In4Ga4P2SbAs5 (Fmm2)

This crystal was derived from In2Ga2PAs3 (Pmm2; itself made from InGaAs2 by substitution) by replacing 16.7% of the As by Sb in an ordered pattern.

We optimised the atoms and lattice with plane-wave PBE in VASP, keeping the symmetry. For comparison we relaxed it with the machine-learned potential PET-OMat-S.

Computing times, on virtual CPUs of a shared server
Method | k-points | One run
PBE (VASP) | 5×5×5 | 3 min on 8 CPUs
PET-OMat-S | n/a | under 1 s on 1 CPU
One run is the wall time to compute the 16-atom cell from scratch, at fixed geometry with those k-points, plus any analysis of its bands, orbitals and charges, which differs between methods.

The formation energy's elemental references include orthorhombic P.

Property | PBE | PET-OMat-S
Formation energy (eV/atom) | −0.247 | −0.238
Volume per atom (Å³) | 26.59 | 26.60
Bulk modulus (GPa) | n/a | 53

It has no band gap in PBE.

At 0 K, PET-OMat-S finds no imaginary vibration in a supercell of 64 atoms. Its PBE energy of mixing from In2Ga2PAs3 and In2Ga2PSb3 in the Pmm2 structure is +6 meV/atom.

{"space_group": "Fmm2 (No. 42)", "abc_angstrom": [8.42, 8.424, 23.99], "angles": [90, 90, 90], "sites": [["P", "4a", 0, 0, 0.6939], ["P", "4a", 0, 0, 0.1907], ["Ga", "8d", 0.2461, 0, 0.2456], ["Ga", "8d", 0.2397, 0, 0.0043], ["Sb", "4a", 0, 0, 0.4421], ["As", "4a", 0, 0, 0.9426], ["As", "8b", 0.25, 0.25, 0.3033], ["As", "8b", 0.25, 0.25, 0.0621], ["In", "8c", 0, 0.2602, 0.3705], ["In", "8c", 0, 0.2542, 0.1296]]}